Relaxed structures: MgCd2Se3

In MgCd2Se3, one Se atom in 18 (next to 5 Cd and 1 Mg) was replaced by As, Sb or Bi. All runs used one cell of 36 atoms, in which the atoms and the lattice relaxed.

As substituting for Se (next to 5 Cd and 1 Mg) in MgCd2Se3 (C2/m), 1 in 18, relaxed in r2SCAN:
36
Lattice="6.6106 5.9359 0.0038 -6.6106 5.9359 -0.0038 -4.8017 0 10.1926" pbc="T T T"
Cd 0.027 3.999 0.002
Cd 0.027 7.873 0.002
As 1.804 5.936 0.787
Se -4.805 3.962 0.893
Se -4.805 7.909 0.893
Cd 3.616 4.002 1.715
Cd -2.966 5.936 1.702
Cd 3.616 7.87 1.715
Se -1.173 3.961 2.636
Se -7.732 5.936 2.599
Se -1.173 7.911 2.636
Mg -5.987 3.949 3.426
Mg 0.602 5.936 3.422
Mg -5.987 7.923 3.426
Se 2.313 3.988 4.241
Se -4.286 5.936 4.241
Se 2.313 7.884 4.241
Cd -2.403 3.963 5.092
Cd -9.009 5.936 5.097
Cd -2.403 7.909 5.092
Se -7.14 3.961 5.93
Se -7.14 7.911 5.93
Se -0.538 5.936 6.055
Mg 1.188 3.959 6.782
Mg -5.422 5.936 6.754
Mg 1.188 7.913 6.782
Se -3.659 3.925 7.526
Se -3.659 7.947 7.526
Se 2.962 5.936 7.61
Cd -1.835 1.992 8.469
Cd -1.849 5.936 8.525
Cd -1.835 9.88 8.469
Se -6.53 2.047 9.344
Se -6.627 5.936 9.273
Se -6.53 9.824 9.344
Cd 1.805 5.936 10.194

As substituting for Se (next to 5 Cd and 1 Mg) in MgCd2Se3 (C2/m), 1 in 18, relaxed in PBEsol:
36
Lattice="6.5558 5.8891 0.0094 -6.5558 5.8891 -0.0094 -4.7532 0 10.1125" pbc="T T T"
Cd 0.031 3.967 0.003
Cd 6.552 5.889 0.012
Cd 0.031 7.811 0.003
As 1.797 5.889 0.724
Se -4.764 3.931 0.868
Se -4.764 7.847 0.868
Cd 3.587 3.971 1.71
Cd -2.945 5.889 1.682
Cd 3.587 7.807 1.71
Se -1.17 3.934 2.632
Se -7.672 5.889 2.575
Se -1.17 7.844 2.632
Mg -5.938 3.917 3.391
Mg 0.582 5.889 3.394
Mg -5.938 7.861 3.391
Se 2.301 3.972 4.187
Se -4.239 5.889 4.189
Se 2.301 7.807 4.187
Cd -2.383 3.928 5.046
Cd -2.383 7.851 5.046
Cd -8.928 5.889 5.057
Se -7.085 3.931 5.894
Se -7.085 7.847 5.894
Se -0.528 5.889 6.047
Mg 1.186 3.928 6.74
Mg -5.362 5.889 6.705
Mg 1.186 7.851 6.74
Se -3.615 3.885 7.444
Se -3.615 7.893 7.444
Se 2.952 5.889 7.561
Cd -1.812 1.978 8.409
Cd -1.819 5.889 8.433
Cd -1.812 9.801 8.409
Se -6.563 5.889 9.213
Se -6.464 2.048 9.308
Se -6.464 9.731 9.308

As substituting for Se (next to 5 Cd and 1 Mg) in MgCd2Se3 (C2/m), 1 in 18, relaxed in HSE06:
36
Lattice="6.6094 5.9299 0.0153 -6.6094 5.9299 -0.0153 -4.7832 0 10.1913" pbc="T T T"
Cd 6.598 5.93 0.021
As 1.817 5.93 0.772
Se -4.806 3.953 0.886
Se -4.806 7.907 0.886
Cd 3.626 3.999 1.739
Cd -2.963 5.93 1.698
Cd 3.626 7.861 1.739
Se -1.164 3.961 2.633
Se -7.718 5.93 2.608
Se -1.164 7.899 2.633
Mg -5.975 3.945 3.421
Mg 0.623 5.93 3.417
Mg -5.975 7.915 3.421
Se 2.315 3.984 4.246
Se -4.273 5.93 4.232
Se 2.315 7.876 4.246
Cd -2.389 3.961 5.087
Cd -9.001 5.93 5.096
Cd -2.389 7.899 5.087
Se -7.127 3.955 5.926
Se -7.127 7.904 5.926
Se -0.522 5.93 6.064
Mg -5.411 5.93 6.746
Mg 1.198 3.957 6.791
Mg 1.198 7.903 6.791
Se -3.652 3.915 7.514
Se -3.652 7.945 7.514
Se 2.967 5.93 7.621
Cd -1.827 1.995 8.469
Cd -1.835 5.93 8.512
Cd -1.827 9.865 8.469
Se -6.621 5.93 9.259
Se -6.51 2.05 9.354
Se -6.51 9.81 9.354
Cd -4.763 4 10.182
Cd -4.763 7.86 10.182

Sb substituting for Se (next to 5 Cd and 1 Mg) in MgCd2Se3 (C2/m), 1 in 18, relaxed in r2SCAN:
36
Lattice="6.6438 5.9588 0.0105 -6.6438 5.9588 -0.0105 -4.8156 0 10.2434" pbc="T T T"
Cd 6.638 5.959 0.014
Sb 1.83 5.959 0.778
Se -4.825 3.982 0.899
Se -4.825 7.936 0.899
Cd -2.992 5.959 1.699
Cd -2.928 2.019 1.769
Cd -2.928 9.898 1.769
Se -7.749 5.959 2.619
Se -1.176 3.99 2.673
Se -1.176 7.928 2.673
Mg -5.997 3.971 3.449
Mg -5.997 7.946 3.449
Mg 0.574 5.959 3.573
Se 2.321 4.009 4.274
Se -4.295 5.959 4.272
Se 2.321 7.908 4.274
Cd -2.425 3.958 5.11
Cd -9.042 5.959 5.125
Cd -2.425 7.959 5.11
Se -7.171 3.973 5.952
Se -7.171 7.944 5.952
Se -0.513 5.959 6.08
Mg 1.209 3.969 6.82
Mg -5.456 5.959 6.779
Mg 1.209 7.948 6.82
Se -3.667 3.927 7.537
Se -3.667 7.991 7.537
Se 2.981 5.959 7.654
Cd -1.847 5.959 8.448
Cd -1.845 1.996 8.514
Cd -1.845 9.921 8.514
Se -6.677 5.959 9.297
Se -6.555 2.045 9.38
Se -6.555 9.872 9.38
Cd -4.854 3.954 10.196
Cd -4.854 7.963 10.196

Sb substituting for Se (next to 5 Cd and 1 Mg) in MgCd2Se3 (C2/m), 1 in 18, relaxed in PBEsol:
36
Lattice="6.5873 5.9083 0.014 -6.5873 5.9083 -0.014 -4.7691 0 10.1598" pbc="T T T"
Cd -6.584 5.908 -0.004
Sb 1.805 5.908 0.739
Se -4.779 3.942 0.882
Se -4.779 7.875 0.882
Cd -2.964 5.908 1.679
Cd -2.898 2.002 1.755
Cd -2.898 9.815 1.755
Se -7.69 5.908 2.586
Se -1.162 3.964 2.659
Se -1.162 7.853 2.659
Mg -5.946 3.934 3.412
Mg -5.946 7.883 3.412
Mg 0.56 5.908 3.54
Se 2.321 3.99 4.223
Se -4.248 5.908 4.227
Se 2.321 7.827 4.223
Cd -2.405 3.924 5.061
Cd -8.959 5.908 5.085
Cd -2.405 7.893 5.061
Se -7.116 3.94 5.91
Se -7.116 7.877 5.91
Se -0.507 5.908 6.046
Mg -5.397 5.908 6.731
Mg 1.202 3.939 6.77
Mg 1.202 7.878 6.77
Se -3.626 3.887 7.468
Se -3.626 7.93 7.468
Se 2.96 5.908 7.607
Cd -1.824 1.98 8.449
Cd -1.821 5.908 8.365
Cd -1.824 9.837 8.449
Se -6.621 5.908 9.231
Se -6.513 2.024 9.335
Se -6.513 9.793 9.335
Cd -4.811 3.911 10.109
Cd -4.811 7.905 10.109

Sb substituting for Se (next to 5 Cd and 1 Mg) in MgCd2Se3 (C2/m), 1 in 18, relaxed in HSE06:
36
Lattice="6.6648 5.9345 0.0324 -6.6648 5.9345 -0.0324 -4.7971 0 10.2422" pbc="T T T"
Cd -0.002 0 0.008
Sb 1.845 5.934 0.754
Se 1.828 2.007 0.912
Se 1.828 9.862 0.912
Cd -3 5.934 1.69
Cd -2.898 1.999 1.785
Cd -2.898 9.87 1.785
Se -7.741 5.934 2.617
Se -1.16 3.985 2.696
Se -1.16 7.884 2.696
Mg -5.997 3.945 3.44
Mg -5.997 7.924 3.44
Mg 0.602 5.934 3.573
Se -4.3 5.934 4.238
Se 2.346 4.003 4.274
Se 2.346 7.866 4.274
Cd -2.42 3.948 5.102
Cd -9.046 5.934 5.117
Cd -2.42 7.921 5.102
Se -7.166 3.956 5.948
Se -7.166 7.913 5.948
Se -0.482 5.934 6.11
Mg 1.237 3.962 6.835
Mg -5.46 5.934 6.76
Mg 1.237 7.907 6.835
Se -3.664 3.903 7.51
Se -3.664 7.966 7.51
Se 3.002 5.934 7.671
Cd -1.847 5.934 8.431
Cd -1.835 2.004 8.512
Cd -1.835 9.865 8.512
Se -6.717 5.934 9.28
Se -6.538 2.043 9.406
Se -6.538 9.826 9.406
Cd -4.865 3.961 10.178
Cd -4.865 7.907 10.178

Bi substituting for Se (next to 5 Cd and 1 Mg) in MgCd2Se3 (C2/m), 1 in 18, relaxed in r2SCAN:
36
Lattice="6.6595 5.963 0.0184 -6.6595 5.963 -0.0184 -4.8147 0 10.2663" pbc="T T T"
Cd -6.657 5.963 -0.011
Bi 1.826 5.963 0.795
Se -4.831 3.973 0.899
Se -4.831 7.953 0.899
Cd -3.004 5.963 1.694
Cd -2.891 2.052 1.793
Cd -2.891 9.874 1.793
Se -7.756 5.963 2.617
Se -1.162 4.007 2.693
Se -1.162 7.919 2.693
Mg -6 3.972 3.454
Mg -6 7.954 3.454
Mg 0.573 5.963 3.638
Se 2.337 4.018 4.288
Se -4.301 5.963 4.277
Se 2.337 7.908 4.288
Cd -2.43 3.957 5.116
Cd -9.052 5.963 5.134
Cd -2.43 7.969 5.116
Se -7.179 3.976 5.959
Se -7.179 7.95 5.959
Se -0.498 5.963 6.102
Mg 1.222 3.973 6.84
Mg -5.466 5.963 6.784
Mg 1.222 7.953 6.84
Se -3.67 3.923 7.541
Se -3.67 8.003 7.541
Se 2.992 5.963 7.683
Cd -1.853 5.963 8.434
Cd -1.843 1.999 8.532
Cd -1.843 9.927 8.532
Se -6.699 5.963 9.305
Se -6.573 2.031 9.4
Se -6.573 9.895 9.4
Cd -4.886 3.934 10.185
Cd -4.886 7.992 10.185

Bi substituting for Se (next to 5 Cd and 1 Mg) in MgCd2Se3 (C2/m), 1 in 18, relaxed in PBEsol:
36
Lattice="6.6036 5.913 0.018 -6.6036 5.913 -0.018 -4.7747 0 10.1795" pbc="T T T"
Cd -6.595 5.913 -0.007
Bi 1.807 5.913 0.772
Se -4.788 3.933 0.885
Se -4.788 7.893 0.885
Cd -2.981 5.913 1.677
Cd -2.86 2.041 1.781
Cd -2.86 9.785 1.781
Se -7.701 5.913 2.585
Se -1.148 3.983 2.669
Se -1.148 7.843 2.669
Mg -5.95 3.937 3.418
Mg -5.95 7.889 3.418
Mg 0.56 5.913 3.609
Se 2.337 3.993 4.237
Se -4.253 5.913 4.239
Se 2.337 7.833 4.237
Cd -2.409 3.925 5.066
Cd -8.971 5.913 5.096
Cd -2.409 7.901 5.066
Se -7.129 3.94 5.912
Se -7.129 7.886 5.912
Se -0.5 5.913 6.055
Mg -5.415 5.913 6.737
Mg 1.209 3.943 6.789
Mg 1.209 7.883 6.789
Se -3.63 3.887 7.479
Se -3.63 7.939 7.479
Se 2.967 5.913 7.627
Cd -1.835 5.913 8.348
Cd -1.829 1.982 8.464
Cd -1.829 9.844 8.464
Se -6.647 5.913 9.232
Se -6.542 2.005 9.343
Se -6.542 9.821 9.343
Cd -4.853 3.892 10.097
Cd -4.853 7.934 10.097

Bi substituting for Se (next to 5 Cd and 1 Mg) in MgCd2Se3 (C2/m), 1 in 18, relaxed in HSE06:
36
Lattice="6.6819 5.9396 0.0397 -6.6819 5.9396 -0.0397 -4.7981 0 10.2608" pbc="T T T"
Cd -6.678 5.94 -0.029
Bi 1.844 5.94 0.778
Se 1.838 2.026 0.918
Se 1.838 9.853 0.918
Cd -3.016 5.94 1.683
Cd -2.86 2.036 1.805
Cd -2.86 9.843 1.805
Se -7.749 5.94 2.609
Se -1.15 4.001 2.718
Se -1.15 7.878 2.718
Mg -6.002 3.946 3.444
Mg -6.002 7.934 3.444
Mg 0.598 5.94 3.638
Se -4.309 5.94 4.238
Se 2.361 4.014 4.285
Se 2.361 7.865 4.285
Cd -2.428 3.947 5.106
Cd -9.058 5.94 5.122
Cd -2.428 7.932 5.106
Se -7.177 3.96 5.953
Se -7.177 7.919 5.953
Se -0.463 5.94 6.132
Mg -5.473 5.94 6.762
Mg 1.251 3.966 6.85
Mg 1.251 7.913 6.85
Se -3.667 3.904 7.51
Se -3.667 7.975 7.51
Se 3.014 5.94 7.699
Cd -1.852 5.94 8.422
Cd -1.836 2.007 8.527
Cd -1.836 9.872 8.527
Se -6.742 5.94 9.289
Se -6.556 2.033 9.421
Se -6.556 9.846 9.421
Cd -4.897 3.947 10.164
Cd -4.897 7.932 10.164
